Relaxed structures: HfZrNi2Au

Biaxial strain was applied to HfZrNi2Au in the (001) plane. Positive strain is tensile. Indices refer to the conventional cell of the ordered crystal (Cmmm). On the tetragonal axes of the simpler crystal in which Zr and Hf aren't told apart, (001) is of the type {001}. The atoms and the rest of the lattice relaxed, so that the only stress is the imposed one.

HfZrNi2Au (Cmmm), relaxed in BEEF-vdW (VASP):
{"group": "Cmmm", "cell": {"a": 9.969, "b": 9.991, "c": 3.327}, "sites": [["Au", "4f", 0.25, 0.25, 0.5], ["Hf", "4g", 0.1715, 0.5, 0], ["Ni", "4h", 0.1251, 0, 0.5], ["Ni", "4j", 0, 0.3765, 0.5], ["Zr", "4i", 0, 0.173, 0]]}

HfZrNi2Au (Cmmm), -1% biaxial strain in the (001) plane, relaxed in r2SCAN (VASP):
{"group": "Cmmm", "cell": {"a": 9.741, "b": 9.76, "c": 3.334}, "sites": [["Au", "4f", 0.25, 0.25, 0.5], ["Hf", "4g", 0.1724, 0, 0], ["Ni", "4h", 0.1254, 0.5, 0.5], ["Ni", "4j", 0, 0.1235, 0.5], ["Zr", "4i", 0, 0.3261, 0]]}

HfZrNi2Au (Cmmm), -1% biaxial strain in the (001) plane, relaxed in PBEsol (VASP):
{"group": "Cmmm", "cell": {"a": 9.667, "b": 9.677, "c": 3.325}, "sites": [["Au", "4f", 0.25, 0.25, 0.5], ["Hf", "4g", 0.173, 0, 0], ["Ni", "4h", 0.1253, 0.5, 0.5], ["Ni", "4j", 0, 0.1237, 0.5], ["Zr", "4i", 0, 0.3258, 0]]}

HfZrNi2Au (Cmmm), -1% biaxial strain in the (001) plane, relaxed in BEEF-vdW (VASP):
{"group": "Cmmm", "cell": {"a": 9.868, "b": 9.891, "c": 3.364}, "sites": [["Au", "4f", 0.25, 0.25, 0.5], ["Hf", "4g", 0.1719, 0.5, 0], ["Ni", "4h", 0.1252, 0, 0.5], ["Ni", "4j", 0, 0.3764, 0.5], ["Zr", "4i", 0, 0.1733, 0]]}

HfZrNi2Au (Cmmm), +1% biaxial strain in the (001) plane, relaxed in r2SCAN (VASP):
{"group": "Cmmm", "cell": {"a": 9.938, "b": 9.957, "c": 3.261}, "sites": [["Au", "4f", 0.25, 0.25, 0.5], ["Hf", "4g", 0.1715, 0.5, 0], ["Ni", "4h", 0.1253, 0, 0.5], ["Ni", "4j", 0, 0.3767, 0.5], ["Zr", "4i", 0, 0.1732, 0]]}

HfZrNi2Au (Cmmm), +1% biaxial strain in the (001) plane, relaxed in PBEsol (VASP):
{"group": "Cmmm", "cell": {"a": 9.862, "b": 9.873, "c": 3.25}, "sites": [["Au", "4f", 0.25, 0.25, 0.5], ["Hf", "4g", 0.1724, 0.5, 0], ["Ni", "4h", 0.125, 0, 0.5], ["Ni", "4j", 0, 0.3767, 0.5], ["Zr", "4i", 0, 0.1738, 0]]}

HfZrNi2Au (Cmmm), +1% biaxial strain in the (001) plane, relaxed in BEEF-vdW (VASP):
{"group": "Cmmm", "cell": {"a": 10.068, "b": 10.091, "c": 3.292}, "sites": [["Au", "4f", 0.25, 0.25, 0.5], ["Hf", "4g", 0.1711, 0, 0], ["Ni", "4h", 0.1251, 0.5, 0.5], ["Ni", "4j", 0, 0.1234, 0.5], ["Zr", "4i", 0, 0.3273, 0]]}

HfZrNi2Au (Cmmm), +2% biaxial strain in the (001) plane, relaxed in r2SCAN (VASP):
{"group": "Cmmm", "cell": {"a": 10.037, "b": 10.056, "c": 3.222}, "sites": [["Au", "4f", 0.25, 0.25, 0.5], ["Hf", "4g", 0.1712, 0.5, 0], ["Ni", "4h", 0.1253, 0, 0.5], ["Ni", "4j", 0, 0.3768, 0.5], ["Zr", "4i", 0, 0.1727, 0]]}

HfZrNi2Au (Cmmm), +2% biaxial strain in the (001) plane, relaxed in PBEsol (VASP):
{"group": "Cmmm", "cell": {"a": 9.96, "b": 9.971, "c": 3.21}, "sites": [["Au", "4f", 0.25, 0.25, 0.5], ["Hf", "4g", 0.1721, 0.5, 0], ["Ni", "4h", 0.1249, 0, 0.5], ["Ni", "4j", 0, 0.3768, 0.5], ["Zr", "4i", 0, 0.1735, 0]]}

HfZrNi2Au (Cmmm), +2% biaxial strain in the (001) plane, relaxed in BEEF-vdW (VASP):
{"group": "Cmmm", "cell": {"a": 10.167, "b": 10.191, "c": 3.253}, "sites": [["Au", "4f", 0.25, 0.25, 0.5], ["Hf", "4g", 0.1708, 0, 0], ["Ni", "4h", 0.1251, 0.5, 0.5], ["Ni", "4j", 0, 0.1233, 0.5], ["Zr", "4i", 0, 0.3277, 0]]}

HfZrNi2Au (Cmmm), +2% biaxial strain in the (001) plane, other dimensions held, relaxed in r2SCAN (VASP):
{"group": "Cmmm", "cell": {"a": 10.037, "b": 10.056, "c": 3.297}, "sites": [["Au", "4f", 0.25, 0.25, 0.5], ["Hf", "4g", 0.1709, 0.5, 0], ["Ni", "4h", 0.1253, 0, 0.5], ["Ni", "4j", 0, 0.3769, 0.5], ["Zr", "4i", 0, 0.1727, 0]]}

HfZrNi2Au (Cmmm), +2% biaxial strain in the (001) plane, other dimensions held, relaxed in PBEsol (VASP):
{"group": "Cmmm", "cell": {"a": 9.96, "b": 9.971, "c": 3.286}, "sites": [["Au", "4f", 0.25, 0.25, 0.5], ["Hf", "4g", 0.172, 0.5, 0], ["Ni", "4h", 0.1249, 0, 0.5], ["Ni", "4j", 0, 0.377, 0.5], ["Zr", "4i", 0, 0.1735, 0]]}

HfZrNi2Au (Cmmm), +2% biaxial strain in the (001) plane, other dimensions held, relaxed in BEEF-vdW (VASP):
{"group": "Cmmm", "cell": {"a": 10.167, "b": 10.191, "c": 3.327}, "sites": [["Au", "4f", 0.25, 0.25, 0.5], ["Hf", "4g", 0.1704, 0, 0], ["Ni", "4h", 0.1251, 0.5, 0.5], ["Ni", "4j", 0, 0.1232, 0.5], ["Zr", "4i", 0, 0.3279, 0]]}
